Relaxed structures: MgHg3STe3

In MgHg3STe3, every Mg atom was replaced by Be, Zn or Pb. Each began in the structure of MgHg3STe3, and the atoms and the lattice relaxed within its symmetry.

MgHg3STe3 (R3m), relaxed in LDA (SIESTA):
{"group": "R3m", "cell": {"a": 4.455, "c": 43.444}, "sites": [["Hg", "3a", 0, 0, 0.2443], ["Hg", "3a", 0, 0, 0.5066], ["Hg", "3a", 0, 0, 0.7512], ["Mg", "3a", 0, 0, 0.9984], ["S", "3a", 0, 0, 0.1862], ["Te", "3a", 0, 0, 0.4417], ["Te", "3a", 0, 0, 0.6871], ["Te", "3a", 0, 0, 0.9346]]}

BeHg3STe3 (R3m), relaxed in r2SCAN (VASP):
{"group": "R3m", "cell": {"a": 4.367, "c": 43.34}, "sites": [["Be", "3a", 0, 0, 0.9982], ["Hg", "3a", 0, 0, 0.2482], ["Hg", "3a", 0, 0, 0.5051], ["Hg", "3a", 0, 0, 0.7453], ["S", "3a", 0, 0, 0.19], ["Te", "3a", 0, 0, 0.44], ["Te", "3a", 0, 0, 0.6808], ["Te", "3a", 0, 0, 0.9424]]}

PbHg3STe3 (R3m), unstable to distortion according to a learned potential, relaxed in PBEsol (Quantum ESPRESSO):
{"group": "R3m", "cell": {"a": 4.488, "c": 47.558}, "sites": [["Hg", "3a", 0, 0, 0.238], ["Hg", "3a", 0, 0, 0.5055], ["Hg", "3a", 0, 0, 0.7573], ["Pb", "3a", 0, 0, 0.9969], ["S", "3a", 0, 0, 0.1838], ["Te", "3a", 0, 0, 0.4447], ["Te", "3a", 0, 0, 0.697], ["Te", "3a", 0, 0, 0.9269]]}

PbHg3STe3 (R3m), unstable to distortion according to a learned potential, relaxed in LDA (SIESTA):
{"group": "R3m", "cell": {"a": 4.453, "c": 46.9}, "sites": [["Hg", "3a", 0, 0, 0.2377], ["Hg", "3a", 0, 0, 0.5062], ["Hg", "3a", 0, 0, 0.7574], ["Pb", "3a", 0, 0, 0.9963], ["S", "3a", 0, 0, 0.1833], ["Te", "3a", 0, 0, 0.4452], ["Te", "3a", 0, 0, 0.6973], ["Te", "3a", 0, 0, 0.9266]]}
